Relaxed structures from a DFT study of interstitial N in InAs (F-43m)

They can include metastable forms and reference structures, such as a clean host or a free molecule. Learned potentials proposed many of the starting structures, and made any amorphous part.

A periodic cell (As27In27N, charge -3), relaxed in r2SCAN+rVV10:
55
Lattice="9.1235 0 -9.1235 0 9.1235 -9.1235 9.1235 9.1235 0" pbc="T T T"
As 13.699 13.688 -16.902
As 10.645 10.647 -16.724
As 16.723 16.72 -16.723
In 14.954 12.415 -14.951
In 12.438 14.956 -14.944
As 10.632 7.615 -13.67
As 13.683 10.472 -13.68
As 7.629 10.632 -13.667
As 10.474 13.698 -13.675
N 13.686 13.672 -13.687
As 16.901 13.688 -13.697
As 13.688 16.92 -13.692
In 12.419 12.426 -12.414
In 14.941 14.955 -12.434
In 12.164 6.086 -12.159
In 6.091 12.159 -12.156
In 9.113 9.106 -12.052
As 7.472 7.472 -10.779
As 10.727 10.717 -10.731
As 10.649 16.722 -10.651
As 10.629 4.58 -10.626
As 13.67 7.618 -10.627
As 4.58 10.628 -10.621
As 16.723 10.649 -10.648
As 7.626 13.659 -10.621
As 13.677 13.695 -10.469
In 6.086 3.044 -9.082
In 3.03 6.089 -9.067
In 9.12 6.212 -9.126
In 6.197 9.105 -9.136
In 12.051 9.107 -9.113
In 9.121 12.041 -9.121
As 7.619 4.58 -7.618
As 4.575 7.62 -7.616
As 13.665 10.631 -7.632
As 10.621 13.659 -7.628
As 10.765 7.478 -7.48
As 7.516 10.713 -7.513
In 9.135 9.105 -6.191
In 6.095 0.07 -6.095
In 9.086 3.046 -6.083
In 0.058 6.086 -6.092
In 6.084 6.086 -6.085
In 3.035 9.086 -6.086
In 12.157 12.159 -6.091
As 4.56 4.551 -4.563
As 7.613 7.618 -4.576
As 10.621 10.629 -4.582
In 3.035 0.063 -3.036
In 0.046 3.043 -3.036
In 9.067 6.089 -3.03
In 6.087 9.084 -3.033
In 6.094 6.086 -0.054
In 3.038 3.041 -0.04
In 9.123 9.12 -0.002

A periodic cell (As27In27N, charge -1), relaxed in r2SCAN+rVV10:
55
Lattice="9.1235 0 -9.1235 0 9.1235 -9.1235 9.1235 9.1235 0" pbc="T T T"
As 17.003 16.666 -16.92
As 10.744 10.697 -16.727
As 13.729 13.688 -16.74
In 6.421 9.148 -15.482
In 9.244 12.24 -15.195
In 15.26 12.223 -15.127
In 18.11 15.099 -15.069
As 13.957 16.79 -14.076
As 7.669 10.689 -13.754
As 10.618 7.571 -13.719
As 13.696 10.627 -13.672
As 10.741 13.751 -13.67
As 16.463 13.851 -13.463
In 18.149 12.241 -12.26
In 9.024 9.044 -12.208
In 6.109 12.166 -12.188
In 12.117 12.092 -12.149
In 9.139 15.176 -12.122
In 14.222 15.603 -11.761
N 12.266 16.603 -11.56
As 7.404 7.522 -10.757
As 10.606 4.553 -10.681
As 13.713 7.56 -10.671
As 10.568 10.545 -10.672
As 16.827 10.582 -10.667
As 4.565 10.677 -10.706
As 7.616 13.628 -10.651
As 10.819 16.366 -10.491
As 13.561 13.478 -10.444
In 0.307 9.143 -9.26
In 9.027 6.097 -9.222
In 6.022 9.097 -9.167
In 12.182 9.094 -9.166
In 6.2 2.959 -9.117
In 9.064 12.053 -9.118
In 6.132 15.198 -9.131
In 12.06 14.871 -8.767
As 10.601 7.576 -7.695
As 7.635 4.549 -7.6
As 4.518 7.525 -7.611
As 7.504 10.59 -7.585
As 13.743 10.578 -7.644
As 10.473 13.428 -7.37
In 12.2 6.147 -6.152
In 6.082 6.065 -6.088
In 3.067 9.1 -6.082
In 9.102 9.078 -6.139
In 12.203 12.011 -6.033
As 4.549 4.527 -4.583
As 7.626 7.551 -4.557
As 10.56 10.595 -4.561
In 3.368 0.159 -3.469
In 3.021 6.069 -3.06
In 6.113 9.106 -3.045
In 3.091 3.104 -0.052

A periodic cell (As27In27N, charge +1), relaxed in r2SCAN+rVV10:
55
Lattice="9.1235 0 -9.1235 0 9.1235 -9.1235 9.1235 9.1235 0" pbc="T T T"
As 11.32 10.466 -16.879
As 13.757 13.732 -16.712
As 16.707 16.756 -16.663
As 10.507 13.62 -13.797
As 7.585 10.543 -13.7
As 13.674 10.688 -13.698
As 16.709 13.69 -13.676
As 13.589 16.674 -13.678
As 10.593 7.496 -13.587
In 12.069 12.194 -12.23
In 15.164 15.21 -12.171
In 9.105 9.096 -12.112
As 4.755 10.603 -10.793
As 16.578 10.73 -10.755
As 10.63 10.645 -10.661
As 7.64 13.729 -10.651
As 13.553 13.738 -10.702
As 10.651 4.46 -10.585
As 7.601 7.539 -10.634
As 13.652 7.582 -10.649
As 10.575 16.894 -10.543
In 3.392 12.238 -9.336
In 15.08 12.226 -9.188
In 9.146 6.049 -9.111
In 2.977 6.145 -9.122
In 15.252 6.146 -9.135
In 6.133 9.107 -9.118
In 12.143 9.129 -9.137
In 17.978 9.309 -9.085
In 9.133 12.182 -9.14
N 9.659 1.931 -7.915
As 7.494 4.601 -7.682
As 4.585 7.586 -7.615
As 10.631 7.602 -7.618
As 7.629 10.645 -7.62
As 13.668 10.642 -7.627
As 10.642 13.692 -7.604
In 8.855 2.985 -6.18
In 12.096 6.037 -6.104
In 6.067 6.078 -6.07
In 9.122 9.124 -6.088
In 15.092 9.09 -6.055
In 6.123 12.158 -6.103
In 12.165 12.16 -6.099
In 9.111 15.18 -6.09
In 3.129 8.882 -5.861
As 4.56 4.542 -4.568
As 7.592 7.607 -4.576
As 10.647 10.642 -4.578
In 6.208 3.092 -3.124
In 6.024 9.078 -3.072
In 9.135 12.164 -3.071
In 3.027 0.027 -3.025
In 3.033 5.982 -2.981
In 9.154 6.147 -3.037

A periodic cell (As27In27N, charge -2, atomic moments summing to 0.7 μB), relaxed in r2SCAN+rVV10:
55
Lattice="9.1235 0 -9.1235 0 9.1235 -9.1235 9.1235 9.1235 0" pbc="T T T"
As 13.706 13.69 -16.842
As 10.652 10.644 -16.718
As 16.723 16.738 -16.724
In 14.98 12.313 -14.98
In 12.421 15.023 -14.958
As 10.621 7.59 -13.67
As 13.688 10.427 -13.682
As 7.641 10.651 -13.668
As 10.538 13.692 -13.664
N 13.687 13.677 -13.684
As 16.837 13.691 -13.706
As 13.686 16.953 -13.688
In 12.396 12.315 -12.385
In 14.953 15.023 -12.413
In 6.091 12.159 -12.156
In 9.116 9.11 -12.075
As 7.489 7.501 -10.761
As 16.718 10.643 -10.652
As 10.717 10.709 -10.72
As 10.625 4.579 -10.627
As 13.668 7.591 -10.62
As 4.578 10.65 -10.608
As 7.62 13.667 -10.629
As 10.649 16.738 -10.648
As 13.666 13.692 -10.526
In 9.125 0.011 -9.124
In 6.091 3.052 -9.104
In 12.157 3.053 -9.14
In 3.017 6.088 -9.09
In 9.121 6.209 -9.126
In 6.173 9.11 -9.133
In 12.074 9.111 -9.116
In 9.124 12.073 -9.125
As 7.622 4.58 -7.62
As 4.578 7.594 -7.626
As 13.667 10.648 -7.642
As 10.625 13.666 -7.622
As 10.75 7.505 -7.495
As 7.528 10.709 -7.53
In 9.129 9.11 -6.172
In 6.104 0.096 -6.102
In 9.111 3.055 -6.088
In 0.029 6.086 -6.107
In 6.081 6.07 -6.082
In 3.019 9.05 -6.102
In 12.155 12.157 -6.094
As 4.559 4.539 -4.565
As 7.627 7.59 -4.579
As 10.605 10.649 -4.582
In 3.022 0.095 -3.024
In 0.017 3.052 -3.035
In 3.042 6.07 -3.041
In 9.098 6.085 -3.017
In 6.108 9.044 -3.016
In 6.108 6.085 -0.03

A periodic cell (As27In27N, atomic moments summing to 0.6 μB), relaxed in r2SCAN+rVV10:
55
Lattice="9.1235 0 -9.1235 0 9.1235 -9.1235 9.1235 9.1235 0" pbc="T T T"
As 11.273 10.36 -17.042
As 13.771 13.747 -16.705
As 16.698 16.74 -16.667
As 10.537 13.585 -13.815
As 7.586 10.554 -13.702
As 13.69 10.674 -13.665
As 16.726 13.694 -13.671
As 13.579 16.697 -13.662
As 10.63 7.552 -13.627
In 6.191 12.191 -12.24
In 12.095 12.187 -12.212
In 9.188 15.221 -12.187
In 15.163 15.21 -12.178
In 12.15 6.021 -12.116
In 9.11 9.097 -12.129
As 4.728 10.624 -10.764
As 16.582 10.713 -10.759
As 10.63 10.642 -10.651
As 7.644 13.711 -10.665
As 13.559 13.747 -10.684
As 10.662 4.484 -10.59
As 7.603 7.547 -10.641
As 13.669 7.584 -10.642
As 10.521 16.859 -10.568
In 3.355 12.241 -9.266
In 15.104 12.224 -9.195
In 9.128 6.039 -9.111
In 2.974 6.185 -9.124
In 6.117 9.101 -9.12
In 12.15 9.124 -9.127
In 17.964 9.312 -9.069
In 9.128 12.18 -9.124
N 9.577 1.897 -7.911
As 7.495 4.592 -7.662
As 4.593 7.589 -7.594
As 10.624 7.596 -7.616
As 7.616 10.643 -7.609
As 13.673 10.649 -7.625
As 10.648 13.703 -7.606
In 8.9 2.957 -6.206
In 3.047 3.052 -6.091
In 12.109 6.044 -6.097
In 0.001 6.076 -6.078
In 6.069 6.083 -6.081
In 9.117 9.121 -6.076
In 15.101 9.089 -6.055
In 6.108 12.158 -6.078
In 3.126 9.002 -5.934
As 4.565 4.557 -4.556
As 7.604 7.585 -4.568
As 10.649 10.647 -4.573
In 6.043 9.077 -3.076
In 3.003 0.03 -2.983
In 0.011 3.038 -3.048
In 6.141 6.127 -0.018

A periodic cell (As27In27N, charge +1), relaxed in r2SCAN+rVV10:
55
Lattice="9.1235 0 -9.1235 0 9.1235 -9.1235 9.1235 9.1235 0" pbc="T T T"
As 13.42 14.016 -16.987
As 10.636 10.574 -16.728
As 16.693 16.723 -16.74
In 15.102 13.101 -15.315
In 9.162 6.161 -15.214
In 9.12 12.118 -15.214
As 13.928 10.357 -14.034
As 7.587 10.619 -13.689
As 10.709 13.616 -13.75
As 13.661 16.722 -13.702
As 10.646 7.619 -13.635
As 16.831 13.807 -13.579
In 12.354 12.064 -12.379
In 6.057 12.114 -12.16
In 6.069 6.157 -12.117
In 9.14 9.175 -12.134
In 9.191 14.987 -12.09
In 12.135 18.186 -12.143
As 13.583 7.733 -10.776
As 10.601 10.792 -10.667
As 13.714 13.602 -10.721
As 10.646 4.523 -10.629
As 7.64 7.62 -10.627
As 4.549 10.571 -10.641
As 16.731 10.584 -10.65
As 7.523 13.62 -10.578
As 10.632 16.63 -10.64
In 15.166 6.271 -9.297
In 12.084 9.218 -9.179
In 12.087 14.997 -9.191
In 9.1 6.029 -9.126
In 5.96 8.952 -9.147
In 3.043 12.062 -9.113
In 15.205 12.118 -9.14
In 9.13 18.191 -9.138
In 8.89 12.075 -8.926
As 4.488 7.375 -7.664
As 10.496 7.727 -7.679
As 7.6 4.498 -7.616
As 13.656 10.631 -7.621
As 10.555 13.601 -7.565
As 7.235 10.367 -7.33
N 5.7 11.001 -6.437
In 2.997 8.947 -6.198
In 6.071 5.995 -6.08
In 11.991 6.264 -6.108
In 15.18 9.132 -6.095
In 12.134 12.117 -6.072
In 9.045 9.039 -5.934
As 4.533 4.496 -4.553
As 7.657 7.36 -4.489
As 10.627 10.583 -4.543
In 3.026 6.029 -3.051
In 6.21 9.039 -3.101
In 9.142 12.095 -3.011

A periodic cell (As27In27N, atomic moments summing to 0.6 μB), relaxed in r2SCAN+rVV10:
55
Lattice="9.1235 0 -9.1235 0 9.1235 -9.1235 9.1235 9.1235 0" pbc="T T T"
As 10.653 10.761 -16.82
As 13.718 13.68 -16.781
As 16.764 16.738 -16.788
In 12.153 9.228 -15.303
As 10.581 7.726 -13.818
As 7.645 10.629 -13.764
As 13.719 10.651 -13.724
As 10.679 13.689 -13.714
As 16.758 13.674 -13.734
As 13.712 16.703 -13.726
In 12.293 6.478 -12.353
In 9.113 9.146 -12.193
In 15.293 9.227 -12.154
In 12.2 12.166 -12.199
In 9.173 15.197 -12.174
In 15.244 15.198 -12.207
In 12.185 18.21 -12.194
In 6.205 12.019 -12.096
As 10.798 4.699 -10.823
As 7.638 7.578 -10.677
As 10.668 10.642 -10.685
As 7.642 13.669 -10.668
As 13.713 13.69 -10.677
As 13.789 7.699 -10.627
As 4.587 10.564 -10.641
As 16.797 10.754 -10.638
As 10.672 16.712 -10.644
In 9.162 6.026 -9.184
In 6.109 9.078 -9.153
In 9.148 12.14 -9.151
In 6.119 15.196 -9.16
In 6.11 3.104 -9.109
In 3.08 6.07 -9.136
In 12.175 9.129 -9.146
As 10.657 7.574 -7.659
As 4.541 7.657 -7.654
As 7.622 10.61 -7.644
As 13.717 10.63 -7.649
As 10.66 13.667 -7.636
As 7.547 4.66 -7.549
In 11.997 11.952 -6.196
In 9.126 3.102 -6.131
In 12.194 6.077 -6.134
In 9.101 9.046 -6.136
In 15.225 9.098 -6.127
In 6.113 12.156 -6.134
In 9.134 15.198 -6.133
In 6.04 6.292 -6.026
N 4.467 5.712 -4.771
As 10.563 10.508 -4.578
As 7.649 7.632 -4.51
As 4.265 3.986 -4.324
In 0.097 3.097 -3.079
In 3.082 3.108 -0.133
In 0.038 0.036 -0.036

A periodic cell (As27In27N, charge -1), relaxed in r2SCAN+rVV10:
55
Lattice="9.1235 0 -9.1235 0 9.1235 -9.1235 9.1235 9.1235 0" pbc="T T T"
As 10.694 10.515 -16.766
As 16.761 16.584 -16.742
As 13.615 13.733 -16.592
In 15.247 18.177 -15.283
In 9.244 6.122 -15.105
In 12.111 8.986 -15.09
In 15.177 12.208 -15.144
As 7.887 10.458 -13.916
As 13.672 10.597 -13.684
As 10.63 13.662 -13.69
As 16.72 13.721 -13.66
As 13.686 16.781 -13.675
As 10.93 7.287 -13.446
In 6.465 12.065 -12.512
In 6.068 6.111 -12.155
In 9.282 8.954 -12.229
In 12.155 12.123 -12.171
In 9.113 15.186 -12.161
In 18.161 12.16 -12.102
As 4.709 10.849 -11.043
As 13.599 7.39 -10.705
As 7.429 7.83 -10.693
As 16.648 10.547 -10.66
As 10.635 10.597 -10.651
As 7.593 13.628 -10.696
As 13.668 13.677 -10.667
As 10.649 16.729 -10.682
As 10.272 4.729 -10.544
In 12.13 8.994 -9.183
In 5.93 9.419 -9.159
In 15.17 12.127 -9.151
In 3.051 6.094 -9.138
In 8.843 6.333 -9.104
In 9.139 12.178 -9.136
In 6.032 15.104 -9.116
In 11.808 3.356 -8.907
As 4.548 7.691 -7.669
As 13.673 10.525 -7.681
As 7.555 4.559 -7.646
As 10.566 7.624 -7.568
As 7.582 10.719 -7.575
As 10.673 13.68 -7.611
In 9.226 3.054 -6.242
In 6.074 6.156 -6.173
In 12.188 12.091 -6.159
In 9.093 9.193 -6.05
In 12.13 6.16 -6.002
As 4.739 4.417 -4.746
As 7.598 7.59 -4.576
As 10.611 10.711 -4.544
In 3.024 0.051 -3.061
In 5.995 9 -3.036
In 3.435 5.128 -2.624
N 3.918 3.287 -1.489
In 9.075 9.063 -0.016

A periodic cell (As27In27N, charge -1), relaxed in r2SCAN+rVV10:
55
Lattice="9.1235 0 -9.1235 0 9.1235 -9.1235 9.1235 9.1235 0" pbc="T T T"
As 11.025 10.731 -16.861
As 13.853 13.912 -16.729
As 16.497 17.182 -16.493
In 8.875 11.436 -15.564
In 9.139 6.4 -15.328
In 12.026 15.048 -15.168
In 14.782 18.158 -14.804
As 10.449 13.358 -13.883
As 16.75 13.917 -13.836
As 10.722 7.734 -13.712
As 13.748 10.74 -13.738
As 7.466 10.521 -13.563
As 13.418 16.489 -13.422
In 9.196 15.073 -12.297
In 12.186 12.295 -12.183
In 9.132 9.112 -12.102
In 6.108 12.231 -12.12
In 2.916 9.122 -12.033
In 15.168 15.057 -12.025
As 16.854 10.736 -11.035
As 10.735 4.59 -10.716
As 13.711 7.726 -10.711
As 4.613 10.631 -10.658
As 10.646 10.695 -10.654
As 7.635 7.515 -10.622
As 7.606 13.789 -10.614
As 10.583 16.59 -10.594
As 13.874 13.374 -10.451
In 3.314 12.38 -9.176
In 12.296 15.088 -9.197
In 9.126 5.939 -9.121
In 15.338 6.393 -9.132
In 6.13 9.088 -9.133
In 12.095 9.113 -9.137
In 9.126 12.215 -9.13
In 15.576 11.409 -8.862
N 7.917 0.62 -7.917
As 7.636 4.326 -7.651
As 4.648 7.509 -7.634
As 10.622 7.515 -7.63
As 7.633 10.647 -7.629
As 10.602 13.8 -7.617
As 13.548 10.537 -7.478
In 6.166 5.934 -6.163
In 2.984 3.126 -6.11
In 3.219 9.14 -6.138
In 9.142 9.094 -6.12
In 6.158 12.238 -6.133
As 4.574 4.564 -4.578
As 7.639 7.507 -4.647
As 10.663 10.638 -4.606
In 0.076 3.264 -3.293
In 6.137 9.123 -3.211
In 3.094 6.165 -3.092
In 0.317 0.407 -0.332

A periodic cell (As27In27N, charge +1), relaxed in r2SCAN+rVV10:
55
Lattice="9.1235 0 -9.1235 0 9.1235 -9.1235 9.1235 9.1235 0" pbc="T T T"
As 10.632 10.757 -16.801
As 13.733 13.658 -16.769
As 16.747 16.766 -16.767
In 12.16 9.23 -15.309
In 12.209 15.177 -15.253
As 10.566 7.738 -13.84
As 13.715 10.643 -13.724
As 7.591 10.685 -13.75
As 10.68 13.687 -13.715
As 16.757 13.66 -13.746
As 13.713 16.691 -13.724
In 12.269 6.553 -12.307
In 9.104 9.181 -12.214
In 15.298 9.234 -12.163
In 12.193 12.158 -12.206
In 9.174 15.183 -12.177
In 15.245 15.179 -12.22
In 12.179 18.18 -12.197
In 6.17 12.021 -12.002
As 10.864 4.621 -10.887
As 7.669 7.557 -10.719
As 10.663 10.647 -10.686
As 13.707 13.684 -10.694
As 13.818 7.72 -10.597
As 4.569 10.512 -10.612
As 16.788 10.755 -10.63
As 7.638 13.683 -10.648
As 10.647 16.712 -10.642
In 9.218 6.032 -9.236
In 6.152 9.028 -9.162
In 12.185 15.178 -9.169
In 6.106 3.126 -9.112
In 12.184 9.162 -9.138
In 9.136 12.127 -9.148
In 6.122 15.195 -9.126
As 10.701 7.547 -7.681
As 4.52 7.64 -7.677
As 7.58 4.683 -7.591
As 7.627 10.582 -7.647
As 13.715 10.673 -7.617
As 10.637 13.684 -7.649
In 9.123 9.006 -6.176
In 11.943 11.981 -6.191
In 9.108 3.127 -6.125
In 6.06 6.327 -6.061
In 15.205 9.114 -6.104
In 6.123 12.127 -6.131
In 9.111 15.199 -6.138
N 4.504 5.754 -4.694
As 10.564 10.484 -4.583
As 7.663 7.63 -4.512
As 4.277 4.055 -4.333
In 0.071 3.067 -3.104
In 3.091 3.075 -0.093
In 0.026 0.041 -0.03

A periodic cell (As64In64N, charge -1), relaxed in r2SCAN+rVV10:
129
Lattice="-12.1647 0 12.1647 0 12.1647 12.1647 -12.1647 12.1647 0" pbc="T T T"
In -15.046 12.16 2.911
In -6.105 9.123 3.044
In -9.131 12.145 3.05
As -4.544 4.566 4.54
As -13.639 13.703 4.527
As -7.617 7.586 4.565
As -10.668 10.634 4.572
In -5.8 0.084 5.84
In -2.971 3.085 6.053
In -6.074 6.074 6.068
In -9.143 9.11 6.087
In -12.194 12.151 6.094
In -6.083 12.161 6.093
In -9.125 15.217 6.103
As -7.609 4.562 7.582
As -10.68 7.609 7.603
As -4.56 7.595 7.597
As -13.745 10.633 7.591
As -7.61 10.634 7.603
As -10.665 13.68 7.605
As -16.676 13.754 7.566
As -13.629 16.766 7.582
In -8.832 0.187 8.732
In -12.2 3.084 9.127
In -6.05 3.09 9.113
In -9.128 6.099 9.099
In -12.213 9.137 9.125
In -6.071 9.126 9.122
In -15.318 12.111 9.109
In -9.135 12.161 9.12
In -12.219 15.163 9.13
In -6.096 15.216 9.13
In -15.194 18.238 9.107
In -9.17 18.209 9.135
In -12.154 21.257 9.171
As -10.66 4.602 10.628
As -13.753 7.61 10.611
As -7.601 7.608 10.636
As -16.928 10.595 10.567
As -10.661 10.645 10.637
As -4.535 10.64 10.638
As -13.765 13.635 10.625
As -7.604 13.673 10.642
As -19.757 13.765 10.598
As -16.702 16.743 10.642
As -10.696 16.679 10.648
As -13.699 19.727 10.65
In -15.153 3.029 12.137
In -9.092 3.114 12.13
In -12.195 6.133 12.131
In -15.316 9.15 12.082
In -24.082 12.178 12.076
In -18.311 12.169 12.137
In -12.202 12.161 12.15
In -18.162 6.02 12.183
In -6.054 6.11 12.157
In -9.124 9.137 12.154
In -6.055 12.167 12.152
In -15.263 15.156 12.172
In -9.133 15.189 12.159
In -12.225 18.175 12.184
In -15.167 21.297 12.169
In -9.219 20.971 12.525
As -13.757 10.635 13.632
As -13.519 22.808 13.568
As -13.666 4.578 13.671
As -16.725 7.61 13.697
As -10.653 7.619 13.668
As -19.816 10.602 13.688
As -7.584 10.649 13.667
As -22.733 13.75 13.691
As -16.813 13.676 13.702
As -10.667 13.672 13.672
As -4.509 13.676 13.661
As -13.75 16.669 13.705
As -7.584 16.696 13.672
As -19.749 16.767 13.679
As -16.701 19.786 13.682
As -10.812 19.539 13.942
In -12.121 3.089 15.2
In -15.183 6.097 15.199
In -9.101 6.126 15.197
In -12.206 9.14 15.156
In -15.255 12.153 15.181
In -9.113 12.169 15.179
In -18.286 15.223 15.235
In -12.199 15.169 15.212
In -6.048 15.196 15.174
In -15.241 18.223 15.227
In -18.226 21.307 15.206
In -9.1 18.112 15.296
In -12.26 21.267 15.3
As -16.531 22.775 16.591
As -13.666 7.609 16.729
As -16.737 10.628 16.738
As -10.673 10.655 16.668
As -19.788 13.674 16.749
As -13.737 13.657 16.723
As -7.569 13.688 16.687
As -22.771 16.764 16.73
As -19.739 19.778 16.72
As -10.668 16.64 16.771
As -16.776 16.743 16.764
As -13.77 19.742 16.803
In -9.089 9.198 18.188
In -12.191 12.14 18.216
In -15.232 15.209 18.244
In -12.182 18.219 18.248
In -15.196 9.121 18.252
In -9.111 15.153 18.254
In -24.255 18.313 18.261
In -18.189 18.345 18.338
In -15.347 21.192 18.375
As -19.54 22.918 19.393
As -10.719 13.705 19.743
As -13.662 10.618 19.786
As -16.73 13.68 19.784
As -19.766 16.746 19.771
As -13.736 16.746 19.772
As -22.736 19.839 19.768
As -17.005 19.982 19.997
In -15.327 18.349 21.171
In -15.175 12.168 21.285
In -19.235 21.743 21.709
N -21.201 22.73 21.948
As -13.615 13.643 22.819
As -16.672 16.709 22.776
As -19.892 19.596 23
As -22.663 22.461 22.987

A periodic cell (As64In64N, charge -1), relaxed in r2SCAN+rVV10:
129
Lattice="-12.1647 0 12.1647 0 12.1647 12.1647 -12.1647 12.1647 0" pbc="T T T"
In -9.116 12.151 3.048
In -9.094 5.955 3.143
In -6.094 9.137 3.051
As -4.547 4.562 4.541
As -13.652 13.683 4.515
As -7.605 7.593 4.565
As -10.663 10.645 4.572
In -5.833 0.094 5.843
In -2.977 3.071 6.042
In -6.065 6.085 6.069
In -9.139 9.113 6.081
In -12.197 12.153 6.096
In -6.075 12.17 6.1
In -9.128 15.213 6.102
As -7.6 4.575 7.581
As -10.672 7.61 7.598
As -4.545 7.594 7.603
As -13.751 10.632 7.59
As -7.607 10.635 7.599
As -10.666 13.681 7.606
As -16.684 13.751 7.562
As -13.634 16.75 7.575
In -8.873 0.187 8.768
In -12.209 3.09 9.127
In -6.046 3.101 9.107
In -9.127 6.097 9.097
In -12.217 9.133 9.116
In -6.073 9.119 9.119
In -15.321 12.111 9.111
In -9.139 12.156 9.117
In -12.222 15.163 9.136
In -6.095 15.219 9.133
In -15.183 18.225 9.104
In -9.161 18.205 9.129
In -12.147 21.242 9.17
As -10.661 4.6 10.626
As -13.755 7.605 10.608
As -7.599 7.6 10.636
As -16.93 10.617 10.588
As -10.668 10.64 10.634
As -4.537 10.634 10.634
As -13.767 13.636 10.63
As -7.608 13.672 10.638
As -19.749 13.779 10.591
As -16.692 16.739 10.643
As -10.688 16.678 10.644
As -13.685 19.715 10.653
In -15.152 3.016 12.134
In -9.097 3.102 12.126
In -12.201 6.12 12.132
In -15.323 9.137 12.082
In -9.129 9.13 12.149
In -24.099 12.149 12.078
In -6.061 12.163 12.148
In -18.154 6.022 12.177
In -18.312 12.2 12.15
In -12.203 12.159 12.151
In -15.252 15.159 12.185
In -9.135 15.19 12.161
In -12.207 18.17 12.19
In -18.217 18.262 12.155
In -15.175 21.278 12.158
In -9.171 20.942 12.512
As -13.768 10.635 13.625
As -13.545 22.801 13.566
As -13.67 4.564 13.671
As -16.723 7.608 13.704
As -10.662 7.617 13.666
As -19.8 10.605 13.681
As -7.591 10.646 13.665
As -22.738 13.73 13.677
As -16.803 13.688 13.719
As -10.665 13.673 13.672
As -4.52 13.676 13.657
As -13.735 16.669 13.714
As -7.593 16.713 13.664
As -19.756 16.762 13.676
As -16.704 19.773 13.684
As -10.793 19.546 13.934
In -15.075 24.306 15.08
In -12.128 3.06 15.19
In -15.184 6.086 15.203
In -9.115 6.113 15.192
In -12.218 9.143 15.151
In -6.065 9.139 15.202
In -15.249 12.156 15.191
In -9.117 12.167 15.183
In -18.28 15.245 15.247
In -12.187 15.166 15.22
In -6.057 15.207 15.163
In -15.221 18.23 15.232
In -12.24 21.283 15.283
As -16.556 22.774 16.6
As -13.668 7.607 16.726
As -16.729 10.634 16.747
As -10.682 10.652 16.665
As -19.777 13.68 16.748
As -13.729 13.661 16.729
As -7.58 13.705 16.674
As -22.787 16.746 16.722
As -19.742 19.767 16.712
As -10.669 16.65 16.781
As -16.768 16.76 16.775
As -13.765 19.765 16.797
In -9.092 9.189 18.173
In -12.18 12.145 18.227
In -15.224 15.217 18.245
In -12.186 18.237 18.245
In -15.186 9.122 18.257
In -9.111 15.168 18.261
In -24.261 18.301 18.253
In -18.19 18.356 18.345
In -15.35 21.191 18.363
As -19.593 22.953 19.386
As -10.722 13.72 19.75
As -13.65 10.616 19.79
As -16.721 13.687 19.787
As -19.762 16.741 19.761
As -13.738 16.762 19.774
As -22.737 19.828 19.76
As -17.014 19.996 20.009
In -15.335 18.351 21.173
In -15.174 12.163 21.284
In -19.217 21.781 21.693
N -21.189 22.751 22.026
As -13.611 13.638 22.814
As -16.665 16.703 22.775
As -19.85 19.604 22.952
As -22.67 22.42 23.014
